Relaxed structures: NaSrRhF6

In NaSrRhF6, every Na atom was replaced by Li, K or Rb. Each began in the structure of NaSrRhF6, and the atoms and the lattice relaxed within its symmetry.

NaSrRhF6 (P312), relaxed in LDA (VASP):
{"group": "P312", "cell": {"a": 5.415, "c": 5.052}, "sites": [["F", "6l", 0.3677, 0.038, 0.7779], ["Na", "1a", 0, 0, 0], ["Rh", "1e", "2/3", "1/3", 0], ["Sr", "1d", "1/3", "2/3", 0.5]]}

NaSrRhF6 (P312), relaxed in r2SCAN-L (VASP):
{"group": "P312", "cell": {"a": 5.504, "c": 5.172}, "sites": [["F", "6l", 0.3666, 0.0377, 0.7791], ["Na", "1a", 0, 0, 0], ["Rh", "1e", "2/3", "1/3", 0], ["Sr", "1d", "1/3", "2/3", 0.5]]}

NaSrRhF6 (P312), relaxed in r2SCAN+SOC (our DFT code):
{"group": "P312", "cell": {"a": 5.509, "c": 5.163}, "sites": [["F", "6l", 0.3692, 0.0387, 0.7801], ["Na", "1a", 0, 0, 0], ["Rh", "1e", "2/3", "1/3", 0], ["Sr", "1d", "1/3", "2/3", 0.5]]}

NaSrRhF6 (P312), relaxed in HISS (our DFT code):
{"group": "P312", "cell": {"a": 5.527, "c": 5.145}, "sites": [["F", "6l", 0.3731, 0.0403, 0.7823], ["Na", "1a", 0, 0, 0], ["Rh", "1e", "2/3", "1/3", 0], ["Sr", "1d", "1/3", "2/3", 0.5]]}

NaSrRhF6 (P312), relaxed in AM05 (SIESTA):
{"group": "P312", "cell": {"a": 5.566, "c": 5.134}, "sites": [["F", "6l", 0.3726, 0.0409, 0.7792], ["Na", "1a", 0, 0, 0], ["Rh", "1e", "2/3", "1/3", 0], ["Sr", "1d", "1/3", "2/3", 0.5]]}

LiSrRhF6 (P312), relaxed in PBEsol (Quantum ESPRESSO):
{"group": "P312", "cell": {"a": 5.224, "c": 5.242}, "sites": [["F", "6l", 0.3426, 0.0302, 0.7887], ["Li", "1a", 0, 0, 0], ["Rh", "1e", "2/3", "1/3", 0], ["Sr", "1d", "1/3", "2/3", 0.5]]}

LiSrRhF6 (P312), relaxed in LDA (VASP):
{"group": "P312", "cell": {"a": 5.114, "c": 5.195}, "sites": [["F", "6l", 0.3376, 0.0285, 0.7891], ["Li", "1a", 0, 0, 0], ["Rh", "1e", "2/3", "1/3", 0], ["Sr", "1d", "1/3", "2/3", 0.5]]}

LiSrRhF6 (P312), relaxed in r2SCAN-L (VASP):
{"group": "P312", "cell": {"a": 5.216, "c": 5.28}, "sites": [["F", "6l", 0.3376, 0.0292, 0.7891], ["Li", "1a", 0, 0, 0], ["Rh", "1e", "2/3", "1/3", 0], ["Sr", "1d", "1/3", "2/3", 0.5]]}

LiSrRhF6 (P312), relaxed in r2SCAN+SOC (our DFT code):
{"group": "P312", "cell": {"a": 5.216, "c": 5.285}, "sites": [["F", "6l", 0.3408, 0.0302, 0.7899], ["Li", "1a", 0, 0, 0], ["Rh", "1e", "2/3", "1/3", 0], ["Sr", "1d", "1/3", "2/3", 0.5]]}

LiSrRhF6 (P312), relaxed in HISS (our DFT code):
{"group": "P312", "cell": {"a": 5.234, "c": 5.266}, "sites": [["F", "6l", 0.3459, 0.0322, 0.7914], ["Li", "1a", 0, 0, 0], ["Rh", "1e", "2/3", "1/3", 0], ["Sr", "1d", "1/3", "2/3", 0.5]]}

LiSrRhF6 (P312), relaxed in HSE06 (VASP):
{"group": "P312", "cell": {"a": 5.253, "c": 5.277}, "sites": [["F", "6l", 0.3448, 0.0322, 0.7908], ["Li", "1a", 0, 0, 0], ["Rh", "1e", "2/3", "1/3", 0], ["Sr", "1d", "1/3", "2/3", 0.5]]}

LiSrRhF6 (P312), relaxed in AM05 (SIESTA):
{"group": "P312", "cell": {"a": 5.278, "c": 5.246}, "sites": [["F", "6l", 0.3449, 0.0332, 0.7886], ["Li", "1a", 0, 0, 0], ["Rh", "1e", "2/3", "1/3", 0], ["Sr", "1d", "1/3", "2/3", 0.5]]}

KSrRhF6 (P312), relaxed in PBEsol (Quantum ESPRESSO):
{"group": "P312", "cell": {"a": 5.8, "c": 5.052}, "sites": [["F", "6l", 0.4004, 0.0449, 0.7686], ["K", "1a", 0, 0, 0], ["Rh", "1e", "2/3", "1/3", 0], ["Sr", "1d", "1/3", "2/3", 0.5]]}

KSrRhF6 (P312), relaxed in LDA (VASP):
{"group": "P312", "cell": {"a": 5.727, "c": 4.937}, "sites": [["F", "6l", 0.3992, 0.0452, 0.766], ["K", "1a", 0, 0, 0], ["Rh", "1e", "2/3", "1/3", 0], ["Sr", "1d", "1/3", "2/3", 0.5]]}

KSrRhF6 (P312), relaxed in r2SCAN-L (VASP):
{"group": "P312", "cell": {"a": 5.851, "c": 5.036}, "sites": [["F", "6l", 0.3991, 0.0445, 0.7677], ["K", "1a", 0, 0, 0], ["Rh", "1e", "2/3", "1/3", 0], ["Sr", "1d", "1/3", "2/3", 0.5]]}

KSrRhF6 (P312), relaxed in r2SCAN+SOC (our DFT code):
{"group": "P312", "cell": {"a": 5.844, "c": 5.045}, "sites": [["F", "6l", 0.4008, 0.0457, 0.769], ["K", "1a", 0, 0, 0], ["Rh", "1e", "2/3", "1/3", 0], ["Sr", "1d", "1/3", "2/3", 0.5]]}

KSrRhF6 (P312), relaxed in HISS (our DFT code):
{"group": "P312", "cell": {"a": 5.848, "c": 5.038}, "sites": [["F", "6l", 0.4022, 0.0471, 0.7723], ["K", "1a", 0, 0, 0], ["Rh", "1e", "2/3", "1/3", 0], ["Sr", "1d", "1/3", "2/3", 0.5]]}

KSrRhF6 (P312), relaxed in HSE06 (VASP):
{"group": "P312", "cell": {"a": 5.87, "c": 5.059}, "sites": [["F", "6l", 0.4022, 0.0469, 0.7715], ["K", "1a", 0, 0, 0], ["Rh", "1e", "2/3", "1/3", 0], ["Sr", "1d", "1/3", "2/3", 0.5]]}

KSrRhF6 (P312), relaxed in AM05 (SIESTA):
{"group": "P312", "cell": {"a": 5.855, "c": 5.054}, "sites": [["F", "6l", 0.4006, 0.0471, 0.7693], ["K", "1a", 0, 0, 0], ["Rh", "1e", "2/3", "1/3", 0], ["Sr", "1d", "1/3", "2/3", 0.5]]}

RbSrRhF6 (P312), unstable to distortion according to a learned potential, relaxed in PBEsol (Quantum ESPRESSO):
{"group": "P312", "cell": {"a": 5.915, "c": 5.058}, "sites": [["F", "6l", 0.413, 0.0471, 0.7649], ["Rb", "1a", 0, 0, 0], ["Rh", "1e", "2/3", "1/3", 0], ["Sr", "1d", "1/3", "2/3", 0.5]]}

RbSrRhF6 (P312), unstable to distortion according to a learned potential, relaxed in LDA (VASP):
{"group": "P312", "cell": {"a": 5.84, "c": 4.934}, "sites": [["F", "6l", 0.4124, 0.0475, 0.7617], ["Rb", "1a", 0, 0, 0], ["Rh", "1e", "2/3", "1/3", 0], ["Sr", "1d", "1/3", "2/3", 0.5]]}

RbSrRhF6 (P312), unstable to distortion according to a learned potential, relaxed in r2SCAN-L (VASP):
{"group": "P312", "cell": {"a": 5.969, "c": 5.036}, "sites": [["F", "6l", 0.4121, 0.0466, 0.7638], ["Rb", "1a", 0, 0, 0], ["Rh", "1e", "2/3", "1/3", 0], ["Sr", "1d", "1/3", "2/3", 0.5]]}

RbSrRhF6 (P312), unstable to distortion according to a learned potential, relaxed in r2SCAN+SOC (our DFT code):
{"group": "P312", "cell": {"a": 5.968, "c": 5.039}, "sites": [["F", "6l", 0.4139, 0.0479, 0.765], ["Rb", "1a", 0, 0, 0], ["Rh", "1e", "2/3", "1/3", 0], ["Sr", "1d", "1/3", "2/3", 0.5]]}

RbSrRhF6 (P312), unstable to distortion according to a learned potential, relaxed in HISS (our DFT code):
{"group": "P312", "cell": {"a": 5.971, "c": 5.028}, "sites": [["F", "6l", 0.4143, 0.0495, 0.7686], ["Rb", "1a", 0, 0, 0], ["Rh", "1e", "2/3", "1/3", 0], ["Sr", "1d", "1/3", "2/3", 0.5]]}

RbSrRhF6 (P312), unstable to distortion according to a learned potential, relaxed in HSE06 (VASP):
{"group": "P312", "cell": {"a": 5.992, "c": 5.051}, "sites": [["F", "6l", 0.4142, 0.0491, 0.7679], ["Rb", "1a", 0, 0, 0], ["Rh", "1e", "2/3", "1/3", 0], ["Sr", "1d", "1/3", "2/3", 0.5]]}

RbSrRhF6 (P312), unstable to distortion according to a learned potential, relaxed in AM05 (SIESTA):
{"group": "P312", "cell": {"a": 5.971, "c": 5.049}, "sites": [["F", "6l", 0.413, 0.0493, 0.7653], ["Rb", "1a", 0, 0, 0], ["Rh", "1e", "2/3", "1/3", 0], ["Sr", "1d", "1/3", "2/3", 0.5]]}
